Relaxed structures from a DFT study of interstitial W in SnO2 (P42/mnm)

They can include metastable forms and reference structures, such as a clean host or a free molecule. Learned potentials proposed many of the starting structures, and made any amorphous part.

A periodic cell (O48Sn24W, charge +4), relaxed in r2SCAN:
73
Lattice="9.5187 0 0 0 9.5187 0 0 0 9.6027" pbc="T T T"
W 2.891 0.032 0.006
Sn 9.361 0.045 -0.001
O 6.29 1.544 0
O 8.141 3.232 0.001
O 3.344 3.288 0
Sn 9.452 4.746 -0.001
Sn 4.796 4.778 -0.001
O 1.325 6.228 -0.001
O 6.12 6.366 0
O 7.855 8.189 0.001
O 1.24 8.764 1.381
O 3.539 0.848 1.573
O 8.587 0.908 1.631
Sn 7.158 2.441 1.636
O 5.753 3.917 1.592
O 0.924 3.972 1.617
O 3.774 5.571 1.617
O 8.554 5.633 1.596
Sn 2.354 2.622 1.673
Sn 2.278 6.909 1.671
Sn 7.173 7.053 1.67
O 5.813 8.57 1.815
O 3.303 8.007 3.133
Sn 0.044 0.051 3.221
O 6.097 1.493 3.15
O 1.409 1.562 3.173
O 8.085 3.24 3.237
O 3.394 3.278 3.244
Sn 9.45 4.747 3.248
Sn 4.81 4.775 3.231
O 8.236 8.007 3.17
Sn 4.722 9.489 3.246
O 6.221 6.245 3.252
O 1.323 6.263 3.277
O 3.737 0.852 4.801
O 8.527 0.865 4.803
Sn 7.079 2.319 4.802
Sn 2.364 2.398 4.801
O 5.721 3.84 4.801
O 0.948 3.871 4.801
O 8.511 5.646 4.801
O 3.814 5.679 4.801
Sn 2.405 7.166 4.801
Sn 7.2 7.207 4.803
O 5.731 8.636 4.804
O 1.04 8.71 4.801
O 1.324 6.262 6.324
Sn 0.047 0.048 6.384
O 1.412 1.559 6.427
O 8.084 3.242 6.366
O 3.395 3.276 6.358
Sn 9.452 4.746 6.354
Sn 4.809 4.774 6.372
O 6.222 6.242 6.352
O 8.24 8.003 6.434
Sn 4.718 9.493 6.361
O 6.095 1.496 6.453
O 3.3 8.009 6.469
O 5.819 8.574 7.786
Sn 2.356 2.618 7.929
Sn 2.277 6.911 7.93
Sn 7.174 7.052 7.933
O 3.539 0.846 8.034
O 8.587 0.91 7.971
Sn 7.159 2.441 7.967
O 5.754 3.916 8.011
O 0.923 3.967 7.985
O 3.773 5.57 7.985
O 8.554 5.632 8.006
O 1.231 8.762 8.217
O 1.498 1.526 9.601
O 3.344 7.745 9.6
Sn 5.544 9.256 9.601

A periodic cell (O48Sn24W, charge +2, atomic moments summing to 1.8 μB), relaxed in r2SCAN:
73
Lattice="9.5187 0 0 0 9.5187 0 0 0 9.6027" pbc="T T T"
O 7.997 3.376 0
O 3.153 8.348 0.194
W 2.352 0.421 1.595
O 4.253 0.911 1.585
O 8.604 0.96 1.588
Sn 7.128 2.402 1.587
Sn 2.656 3.015 1.59
O 5.529 3.709 1.588
O 0.888 3.902 1.587
O 3.831 5.596 1.59
O 8.715 5.759 1.589
Sn 2.337 6.954 1.589
Sn 7.187 7.052 1.587
O 5.698 8.403 1.585
O 0.813 8.572 1.586
O 3.149 8.363 2.975
O 1.493 1.165 3.2
O 6.373 1.378 3.219
O 7.997 3.375 3.175
Sn 4.847 4.798 3.246
Sn 9.492 4.754 3.223
O 6.332 6.119 3.189
O 1.505 6.17 3.236
O 7.939 8.068 3.208
Sn 5.002 9.421 3.235
Sn 9.302 9.498 3.26
O 3.287 3.498 3.395
O 3.924 0.936 4.719
O 8.625 1.003 4.847
Sn 2.406 2.32 4.813
Sn 7.143 2.427 4.818
O 0.879 3.699 4.756
O 5.648 3.816 4.828
O 8.687 5.71 4.822
O 3.931 5.873 4.766
Sn 7.167 7.063 4.833
Sn 2.354 7.186 4.808
O 0.813 8.509 4.772
O 5.644 8.45 4.853
Sn 4.754 0.029 6.388
O 1.545 1.334 6.389
O 6.24 1.43 6.389
O 3.257 3.34 6.393
O 8.054 3.362 6.389
Sn 0.081 4.707 6.389
Sn 4.699 4.801 6.391
O 1.556 6.135 6.394
O 6.278 6.104 6.389
O 8.029 8.085 6.388
O 3.206 8.19 6.392
Sn 0.002 9.489 6.389
O 8.628 1.005 7.934
Sn 7.168 7.065 7.944
O 5.645 8.452 7.921
Sn 2.403 2.317 7.97
Sn 7.144 2.427 7.96
O 0.879 3.699 8.021
O 5.65 3.817 7.95
O 8.685 5.708 7.958
O 3.933 5.872 8.017
Sn 2.359 7.189 7.982
O 0.815 8.511 8.004
O 3.922 0.933 8.06
O 3.288 3.495 9.388
Sn 4.848 4.797 9.534
O 1.504 6.169 9.546
Sn 5.001 9.421 9.539
Sn 9.306 9.499 9.52
O 1.498 1.169 9.586
O 6.372 1.379 9.558
Sn 9.492 4.754 9.555
O 6.331 6.12 9.587
O 7.943 8.067 9.568

A periodic cell (O48Sn24W, charge +6), relaxed in r2SCAN:
73
Lattice="9.5187 0 0 0 9.5187 0 0 0 9.6027" pbc="T T T"
Sn 9.304 0.072 0.001
O 1.416 1.52 0.002
O 6.174 1.628 0
O 3.351 3.248 0
O 8.148 3.23 0
Sn 4.792 4.775 0
Sn 9.479 4.759 0
O 1.387 6.272 0.001
O 6.152 6.328 0
O 3.442 7.922 0
O 7.806 8.206 0.001
Sn 5.95 9.241 0.002
O 1.227 8.793 1.335
O 3.644 0.77 1.406
O 8.503 0.888 1.628
Sn 7.152 2.502 1.65
O 0.943 3.978 1.611
O 5.753 3.956 1.602
O 3.774 5.57 1.608
O 8.584 5.634 1.594
Sn 2.381 2.647 1.685
Sn 2.311 6.924 1.688
Sn 7.139 6.972 1.699
O 5.686 8.482 1.748
O 1.458 1.511 3.122
O 6.096 1.48 3.125
O 3.277 8.041 3.134
O 8.198 8.017 3.138
Sn 0.014 0.058 3.22
O 8.096 3.246 3.249
Sn 4.79 4.779 3.245
Sn 4.733 9.478 3.244
O 3.428 3.236 3.252
Sn 9.472 4.744 3.258
O 6.196 6.245 3.287
O 1.317 6.283 3.269
O 3.746 0.83 4.803
O 8.522 0.885 4.799
Sn 2.369 2.348 4.801
Sn 7.061 2.322 4.801
O 0.972 3.841 4.802
O 5.71 3.837 4.801
O 3.778 5.678 4.801
O 8.53 5.655 4.802
Sn 2.38 7.183 4.801
Sn 7.219 7.214 4.801
O 5.745 8.637 4.801
O 1.004 8.719 4.802
O 3.427 3.236 6.349
Sn 9.471 4.743 6.345
O 6.195 6.247 6.317
O 1.316 6.282 6.334
Sn 0.012 0.061 6.38
O 8.097 3.243 6.354
Sn 4.791 4.779 6.357
Sn 4.735 9.476 6.36
O 1.457 1.512 6.481
O 6.098 1.479 6.477
O 3.277 8.039 6.47
O 8.197 8.018 6.465
Sn 2.383 2.649 7.918
Sn 2.312 6.921 7.916
Sn 7.14 6.973 7.905
O 5.689 8.485 7.857
O 8.507 0.888 7.975
Sn 7.153 2.501 7.953
O 0.944 3.978 7.993
O 5.754 3.954 8.001
O 3.773 5.566 7.994
O 8.583 5.633 8.009
O 3.64 0.773 8.189
O 1.23 8.792 8.271
W 2.731 0.062 9.598

A periodic cell (O48Sn24W, charge +3, atomic moments summing to 1 μB), relaxed in r2SCAN:
73
Lattice="9.5187 0 0 0 9.5187 0 0 0 9.6027" pbc="T T T"
Sn 9.351 0.051 0.004
O 3.338 3.31 0.001
Sn 9.448 4.732 0.002
Sn 4.795 4.776 0.003
O 1.294 6.208 0.004
O 3.297 7.68 0.015
O 7.934 8.123 0
O 1.209 8.761 1.404
O 3.562 0.887 1.593
O 8.575 0.9 1.638
Sn 7.156 2.428 1.635
O 5.758 3.906 1.59
O 0.926 3.958 1.625
O 3.783 5.555 1.63
O 8.53 5.607 1.603
Sn 2.366 2.607 1.676
Sn 2.29 6.906 1.663
Sn 7.178 7.06 1.663
O 5.852 8.604 1.8
O 3.31 8.004 3.134
Sn 0.06 0.033 3.21
O 6.101 1.503 3.158
O 1.39 1.569 3.186
O 8.088 3.237 3.235
Sn 4.815 4.77 3.231
Sn 9.453 4.75 3.247
O 6.216 6.255 3.245
O 8.243 7.996 3.174
Sn 4.704 9.512 3.223
O 3.385 3.292 3.255
O 1.335 6.262 3.276
O 8.532 0.847 4.796
O 3.734 0.861 4.801
Sn 7.092 2.314 4.799
Sn 2.357 2.4 4.8
O 5.738 3.846 4.8
O 0.945 3.883 4.803
O 3.829 5.683 4.803
O 8.505 5.651 4.8
Sn 2.42 7.164 4.806
Sn 7.188 7.216 4.8
O 1.049 8.701 4.803
O 5.718 8.65 4.798
O 3.384 3.299 6.341
O 1.336 6.268 6.338
Sn 0.054 0.042 6.383
O 6.104 1.503 6.441
O 1.391 1.57 6.416
O 8.09 3.235 6.366
Sn 4.82 4.769 6.372
Sn 9.449 4.758 6.356
O 6.219 6.255 6.358
O 8.252 7.993 6.429
Sn 4.709 9.511 6.371
O 3.314 8.003 6.48
O 5.862 8.614 7.794
Sn 2.362 2.626 7.923
Sn 7.181 7.064 7.94
O 3.561 0.913 7.995
O 8.582 0.894 7.965
Sn 7.158 2.428 7.966
O 5.756 3.904 8.013
O 0.923 3.969 7.976
O 3.786 5.554 7.977
O 8.528 5.609 8.003
Sn 2.296 6.902 7.955
O 1.246 8.766 8.227
W 2.853 0.041 9.579
O 6.309 1.509 9.601
O 1.469 1.564 9.597
O 8.143 3.216 9.602
O 6.114 6.371 9.601
Sn 5.424 9.268 9.601

A periodic cell (O48Sn24W, charge +5, atomic moments summing to 0.9 μB), relaxed in r2SCAN:
73
Lattice="9.5187 0 0 0 9.5187 0 0 0 9.6027" pbc="T T T"
W 2.834 0.04 0.012
O 6.215 1.583 0
O 8.143 3.227 0
O 3.351 3.275 0
Sn 4.796 4.77 -0.001
O 1.358 6.245 0
O 6.144 6.336 0
O 7.761 8.251 0
O 1.251 8.781 1.349
O 3.608 0.827 1.506
O 8.555 0.901 1.629
Sn 7.155 2.464 1.643
O 5.76 3.934 1.599
O 0.933 3.973 1.616
O 3.782 5.567 1.614
O 8.572 5.64 1.589
Sn 2.372 2.632 1.675
Sn 2.308 6.918 1.671
Sn 7.149 7.01 1.685
O 5.709 8.499 1.787
O 1.436 1.539 3.149
O 6.104 1.476 3.139
O 3.282 8.026 3.139
O 8.208 8.021 3.147
Sn 0.035 0.057 3.219
O 8.089 3.246 3.242
O 3.408 3.262 3.248
Sn 4.802 4.774 3.239
Sn 4.715 9.488 3.247
Sn 9.461 4.751 3.252
O 6.213 6.241 3.275
O 1.323 6.274 3.264
O 3.739 0.851 4.801
O 8.53 0.874 4.803
Sn 7.073 2.316 4.803
Sn 2.364 2.382 4.8
O 5.715 3.831 4.801
O 0.957 3.863 4.8
O 3.797 5.678 4.801
O 8.526 5.663 4.802
Sn 2.388 7.173 4.799
Sn 7.208 7.221 4.802
O 5.729 8.641 4.806
O 1.012 8.708 4.8
O 6.216 6.237 6.329
O 1.325 6.273 6.337
Sn 0.037 0.054 6.387
O 1.437 1.536 6.448
O 8.089 3.247 6.361
O 3.408 3.26 6.355
Sn 9.464 4.748 6.351
Sn 4.801 4.773 6.364
Sn 4.709 9.493 6.363
O 6.102 1.478 6.466
O 3.278 8.027 6.461
O 8.21 8.019 6.457
O 5.711 8.497 7.812
Sn 2.374 2.622 7.927
Sn 2.308 6.923 7.931
Sn 7.149 7.008 7.918
O 8.553 0.904 7.972
Sn 7.155 2.465 7.959
O 5.76 3.933 8.004
O 0.936 3.968 7.986
O 3.782 5.569 7.987
O 8.572 5.638 8.012
O 3.604 0.825 8.105
O 1.24 8.779 8.251
Sn 9.338 0.061 9.601
O 1.47 1.528 9.6
Sn 9.471 4.747 9.601
O 3.428 7.809 9.599
Sn 5.725 9.227 9.6

A periodic cell (O48Sn24W, charge +6), relaxed in r2SCAN:
73
Lattice="9.5187 0 0 0 9.5187 0 0 0 9.6027" pbc="T T T"
O 3.279 3.304 0.023
Sn 4.803 4.668 0.006
Sn 0.023 4.788 0.021
O 6.326 6.055 0.007
O 3.284 8.112 0.001
Sn 0.017 9.435 0.045
O 1.495 1.351 0.112
O 8.093 3.349 0.104
O 1.499 6.193 0.132
O 8.11 7.945 0.148
O 8.607 0.951 1.579
Sn 2.535 2.327 1.599
Sn 7.067 2.298 1.564
O 0.963 3.786 1.633
O 4.019 5.666 1.633
Sn 2.644 7.102 1.586
Sn 6.927 7.085 1.592
O 5.6 8.549 1.626
O 3.9 0.89 1.675
O 5.703 3.754 1.66
O 0.846 8.441 1.871
O 8.824 5.598 1.955
Sn 0.052 7.064 3.246
O 7.919 8.137 3.25
Sn 9.468 0.369 3.252
O 6.339 1.39 3.253
O 1.291 1.85 3.253
O 8.225 3.199 3.254
O 3.285 3.318 3.252
W 0.197 4.178 3.251
Sn 4.807 4.671 3.251
O 1.677 5.942 3.25
O 6.29 6.116 3.252
O 3.326 8.039 3.251
Sn 4.814 9.502 3.251
O 8.823 5.604 4.548
O 0.84 8.445 4.629
O 3.901 0.89 4.827
O 5.697 3.752 4.844
O 8.606 0.951 4.927
Sn 2.537 2.328 4.904
Sn 7.065 2.299 4.943
O 0.963 3.789 4.872
O 4.015 5.665 4.869
Sn 2.638 7.102 4.913
Sn 6.936 7.084 4.909
O 5.605 8.548 4.874
O 1.495 1.35 6.39
O 8.093 3.349 6.4
O 1.496 6.195 6.37
O 8.109 7.949 6.357
O 6.263 1.384 6.519
O 3.276 3.307 6.481
Sn 4.802 4.671 6.497
Sn 0.022 4.789 6.482
O 6.325 6.057 6.493
O 3.282 8.111 6.497
Sn 0.016 9.437 6.464
Sn 4.773 9.515 6.501
O 3.842 0.933 8.051
O 8.647 0.875 8.056
Sn 2.333 2.315 8.051
Sn 7.248 2.375 8.052
O 5.719 3.735 8.052
O 0.909 3.796 8.053
O 3.877 5.668 8.054
O 8.688 5.745 8.054
Sn 2.389 7.076 8.05
Sn 7.185 7.128 8.052
O 0.887 8.479 8.054
O 5.707 8.523 8.052
Sn 4.774 0.001 9.6
O 6.264 1.387 9.588

A periodic cell (O48Sn24W, charge +5, atomic moments summing to 1 μB), relaxed in r2SCAN:
73
Lattice="9.5187 0 0 0 9.5187 0 0 0 9.6027" pbc="T T T"
Sn 4.78 0.006 0.012
O 3.292 3.294 0.017
Sn 4.806 4.665 0.011
Sn 0.028 4.781 0.016
O 6.31 6.072 0.008
O 3.299 8.105 0.003
Sn 0.02 9.432 0.037
O 1.49 1.351 0.107
O 8.084 3.343 0.094
O 1.509 6.199 0.121
O 8.104 7.957 0.132
O 8.598 0.921 1.566
Sn 2.518 2.348 1.605
Sn 7.078 2.304 1.582
O 0.945 3.787 1.599
O 4.006 5.655 1.633
Sn 2.645 7.104 1.589
Sn 6.951 7.084 1.594
O 5.61 8.545 1.632
O 3.879 0.89 1.668
O 5.711 3.763 1.657
O 8.804 5.665 1.913
O 0.851 8.442 1.862
Sn 9.46 0.374 3.251
O 6.312 1.377 3.252
O 1.346 1.767 3.251
O 8.189 3.085 3.252
O 3.325 3.291 3.251
W 0.157 4.208 3.251
Sn 4.813 4.669 3.251
O 1.697 5.971 3.25
O 6.277 6.13 3.251
Sn 0.059 7.077 3.251
O 3.337 8.041 3.251
O 7.923 8.146 3.251
Sn 4.801 9.512 3.251
O 8.805 5.666 4.591
O 0.85 8.444 4.639
O 3.878 0.889 4.835
O 5.711 3.765 4.847
O 8.598 0.922 4.936
Sn 2.517 2.348 4.896
Sn 7.078 2.305 4.922
O 0.946 3.788 4.904
O 4.006 5.656 4.869
Sn 2.644 7.104 4.911
Sn 6.951 7.084 4.908
O 5.61 8.546 4.872
O 1.491 1.351 6.396
O 8.085 3.342 6.41
O 1.509 6.2 6.38
O 8.103 7.959 6.369
Sn 4.777 0.007 6.491
O 6.259 1.398 6.505
O 3.291 3.293 6.486
Sn 4.805 4.666 6.491
Sn 0.03 4.781 6.487
O 6.309 6.072 6.494
O 3.297 8.106 6.498
Sn 0.02 9.435 6.466
O 3.844 0.923 8.054
O 8.64 0.869 8.053
Sn 2.342 2.308 8.053
Sn 7.237 2.367 8.053
O 5.72 3.74 8.053
O 0.923 3.792 8.053
O 3.883 5.66 8.053
O 8.681 5.74 8.052
Sn 2.403 7.076 8.052
Sn 7.179 7.13 8.051
O 0.902 8.482 8.052
O 5.709 8.537 8.053
O 6.26 1.397 9.601

A periodic cell (O96Sn48W, charge +4), relaxed in r2SCAN:
145
Lattice="-9.5187 -9.5187 0 9.5187 -9.5187 0 0 -9.5187 9.6027" pbc="T T T"
O -1.416 -15.766 0
O 3.299 -15.714 0
Sn -0.037 -14.252 0
Sn 4.757 -14.226 0
O -3.363 -12.759 0
O 1.419 -12.824 0.001
O 6.213 -12.798 0
O -6.127 -11.27 0
O 3.292 -10.98 0
O -1.819 -10.753 0.001
Sn -3.844 -9.781 0.001
W -6.53 -9.475 0
Sn -0.044 -9.459 0.001
Sn 4.761 -9.528 0
Sn 9.408 -9.512 0
O 6.258 -8.084 0
O -7.977 -8.025 0.001
O 1.414 -8.031 0
O -3.301 -7.906 0.001
O -1.444 -6.207 0
O 3.312 -6.221 0
Sn -0.023 -4.786 0.001
Sn 4.774 -4.795 0
O 1.408 -3.325 0
O -1.378 -1.526 0
O -8.23 -10.278 1.401
O -0.873 -18.121 1.614
Sn -2.379 -16.655 1.604
O -3.795 -15.177 1.599
O 0.862 -15.139 1.609
O -5.682 -13.413 1.619
O -0.936 -13.354 1.592
O 3.785 -13.373 1.607
Sn 2.345 -11.888 1.586
Sn 7.144 -11.912 1.599
O 0.836 -10.464 1.56
O 5.721 -10.435 1.583
O -5.934 -8.648 1.576
O -1 -8.594 1.607
O 3.825 -8.598 1.578
Sn -2.372 -7.056 1.632
Sn 2.376 -7.14 1.591
O 0.949 -5.651 1.611
O -3.847 -5.644 1.6
O -0.932 -3.856 1.607
Sn 2.348 -16.425 1.683
Sn -7.207 -12.116 1.684
Sn -2.383 -12.003 1.687
O -3.8 -10.535 1.837
O -1.35 -20.5 3.144
Sn 0.042 -18.992 3.23
O -3.32 -17.583 3.182
O 1.446 -17.514 3.195
O -6.201 -15.756 3.19
O -1.451 -15.753 3.205
Sn -4.743 -14.316 3.228
Sn -0.04 -14.256 3.243
Sn 4.77 -14.232 3.209
O 1.415 -12.803 3.192
O 6.219 -12.789 3.193
O -6.238 -11.011 3.181
O -1.415 -11.024 3.225
O 3.293 -10.97 3.167
Sn -0.021 -9.518 3.188
Sn 4.75 -9.523 3.154
O 1.424 -8.059 3.175
O -3.396 -8.048 3.163
O -1.464 -6.241 3.238
Sn -0.032 -4.794 3.208
O 3.346 -15.726 3.258
O -3.295 -12.869 3.274
O -8.151 -12.808 3.278
Sn -4.788 -9.555 3.293
O 5.702 -10.434 4.741
Sn -2.351 -21.39 4.763
Sn 2.382 -21.404 4.842
O 0.96 -19.915 4.801
O -0.958 -18.133 4.81
O 3.793 -18.142 4.829
Sn -2.42 -16.689 4.794
Sn 2.363 -16.657 4.843
Sn 7.099 -16.69 4.809
O -8.593 -15.196 4.801
O -3.835 -15.213 4.826
O 0.925 -15.197 4.802
O 5.684 -15.213 4.778
O -5.699 -13.35 4.795
O -0.959 -13.368 4.827
O 3.82 -13.351 4.808
O 8.56 -13.368 4.777
Sn -2.351 -11.871 4.841
Sn 2.383 -11.886 4.761
O 0.963 -10.395 4.802
O -0.958 -8.616 4.795
O 3.792 -8.623 4.775
Sn 2.363 -7.139 4.761
O -3.817 -10.434 4.862
Sn -4.788 -19.074 6.309
O -6.173 -15.726 6.346
O 6.223 -12.868 6.329
O 1.368 -12.809 6.325
Sn -0.04 -23.775 6.361
O 1.415 -22.322 6.411
O -1.417 -20.54 6.378
O 3.292 -20.488 6.436
Sn -0.022 -19.037 6.416
Sn 4.75 -19.042 6.449
O -3.396 -17.568 6.44
O 1.424 -17.578 6.429
O 6.198 -17.582 6.422
O -1.464 -15.759 6.366
O 3.317 -15.755 6.414
O 8.068 -15.754 6.398
Sn -0.032 -14.313 6.396
Sn 4.776 -14.316 6.375
Sn -4.749 -14.232 6.394
O -3.3 -12.788 6.41
O 3.282 -11.012 6.423
Sn 0.043 -9.475 6.374
O 1.444 -7.993 6.409
O -1.35 -10.982 6.459
O -3.8 -20.053 7.768
Sn -2.383 -21.521 7.917
Sn -7.171 -16.424 7.92
Sn 2.31 -12.116 7.919
O 0.863 -24.657 7.994
O -0.936 -22.873 8.012
O 3.785 -22.891 7.996
Sn 2.345 -21.407 8.017
O 0.835 -19.984 8.044
O 5.721 -19.954 8.021
O -5.935 -18.168 8.028
O -1 -18.112 7.997
O 3.825 -18.116 8.026
O 8.645 -18.122 7.989
Sn 2.377 -16.658 8.012
Sn 7.14 -16.655 8
Sn -2.372 -16.575 7.972
O -3.847 -15.163 8.003
O 0.949 -15.171 7.993
O 5.723 -15.177 8.004
O -0.932 -13.375 7.997
O 3.836 -13.413 7.985
Sn -2.374 -11.912 8.004
O 1.284 -10.279 8.197

A periodic cell (O96Sn48W, charge +6), relaxed in r2SCAN:
145
Lattice="-9.5187 -9.5187 0 9.5187 -9.5187 0 0 -9.5187 9.6027" pbc="T T T"
Sn -0.012 -19.026 0.018
O 1.431 -17.558 0.018
O -1.462 -15.669 0.043
O -6.244 -10.947 0.004
O 8.051 -10.947 0.024
O -3.318 -8.065 0.001
O 1.458 -8.139 0.043
O -1.473 -6.188 0.011
Sn -0.003 -4.754 0.037
O -3.302 -3.31 0.007
O 1.446 -3.298 0.031
O 1.44 -12.8 0.058
O -1.439 -11.072 0.077
Sn -2.488 -16.71 1.522
Sn -2.627 -11.907 1.534
Sn 2.582 -11.898 1.531
O -0.951 -8.582 1.517
O -0.958 -18.048 1.598
Sn 2.466 -16.695 1.568
O -3.815 -15.179 1.617
O 0.914 -15.207 1.571
O 3.883 -13.386 1.591
O -5.638 -13.306 1.591
Sn -7.152 -11.867 1.615
Sn 7.132 -11.901 1.608
O 5.644 -10.454 1.596
O -3.906 -10.418 1.577
O -8.577 -10.347 1.642
O -5.691 -8.608 1.622
O 3.855 -8.584 1.603
Sn -2.424 -7.115 1.586
Sn 2.414 -7.113 1.581
O -3.874 -5.716 1.603
O 0.921 -5.71 1.608
O -0.931 -3.838 1.623
O 0.798 -10.616 1.808
O -0.752 -13.397 1.89
O -1.501 -20.453 3.201
Sn -0.068 -18.995 3.202
O -3.289 -17.542 3.202
O 1.199 -17.202 3.202
O -6.212 -15.73 3.201
O -1.368 -15.748 3.202
O 3.248 -15.689 3.202
W 0.158 -14.845 3.202
Sn -4.812 -14.283 3.202
Sn 4.794 -14.296 3.202
O 1.608 -13.088 3.202
O -8.048 -12.823 3.201
O -3.294 -12.847 3.202
O 6.208 -12.828 3.201
Sn -0.002 -11.95 3.199
O -6.206 -10.959 3.201
O 3.288 -10.988 3.202
O -1.632 -10.854 3.201
Sn -4.767 -9.512 3.202
Sn 4.774 -9.503 3.202
Sn -0.081 -9.096 3.202
O -3.267 -8.112 3.202
O 1.546 -8.046 3.202
O -1.403 -6.31 3.202
Sn 0.01 -4.762 3.202
O -0.751 -13.397 4.512
O 0.797 -10.616 4.593
Sn 2.367 -21.386 4.788
O 0.943 -19.866 4.761
O -5.663 -18.101 4.801
O 3.827 -18.127 4.781
O -0.958 -18.048 4.806
Sn 2.466 -16.695 4.836
Sn -7.104 -16.63 4.822
Sn 7.095 -16.634 4.817
O -3.815 -15.179 4.787
O 0.913 -15.208 4.833
O 5.645 -15.234 4.801
O 3.882 -13.387 4.813
O 8.587 -13.357 4.78
O -5.639 -13.307 4.813
Sn 7.132 -11.901 4.795
O 5.644 -10.454 4.807
O -3.907 -10.418 4.826
O 0.921 -5.71 4.795
Sn -2.488 -16.71 4.881
Sn -2.625 -11.906 4.868
Sn 2.581 -11.899 4.871
O -0.951 -8.582 4.887
O 1.44 -12.801 6.346
O -1.438 -11.072 6.326
Sn -0.003 -23.791 6.366
O 1.446 -22.336 6.372
O -1.467 -20.466 6.38
O 3.274 -20.466 6.399
Sn -4.761 -19.028 6.418
Sn -0.011 -19.027 6.386
Sn 4.72 -19.009 6.435
O 1.431 -17.558 6.386
O 6.2 -17.583 6.403
O -6.237 -15.734 6.422
O -1.463 -15.668 6.36
O 3.274 -15.71 6.414
O 8.046 -15.707 6.393
Sn -4.798 -14.295 6.415
Sn 4.784 -14.298 6.429
O 6.216 -12.829 6.396
Sn -0.026 -9.556 6.435
O 1.459 -8.139 6.36
O -3.318 -17.584 6.471
Sn -0.027 -14.218 6.474
O -3.271 -12.906 6.452
O 3.267 -10.922 6.455
O 0.901 -24.714 7.993
O 3.822 -22.865 8.013
O -0.913 -22.825 7.975
Sn -2.383 -21.397 7.965
Sn 2.358 -21.43 7.965
O -3.843 -19.968 8.018
O 0.883 -19.996 8.003
O 5.676 -19.968 7.987
O -5.712 -18.098 7.994
O -0.932 -18.114 8
O 3.807 -18.098 8.013
O 8.587 -18.114 8.006
Sn -7.184 -16.672 7.994
Sn 2.334 -16.672 8.012
Sn -2.362 -16.636 8.028
Sn 7.157 -16.635 7.979
O -3.841 -15.218 7.987
O 0.9 -15.196 8.012
O 5.678 -15.216 8.02
O -0.913 -13.306 8.031
O 3.821 -13.347 7.993
Sn -2.383 -11.878 8.041
Sn 2.358 -11.911 8.04
O 0.883 -10.477 8.003
Sn -0.026 -23.738 9.532
O 6.2 -17.583 9.536
O 3.273 -25.228 9.593
O -3.271 -22.425 9.553
O 3.267 -20.44 9.55
Sn -0.026 -19.076 9.571
Sn -4.798 -19.009 9.57
Sn 4.758 -19.028 9.587
O 3.282 -15.735 9.584
Sn -4.734 -14.298 9.577
Sn 4.721 -14.295 9.591
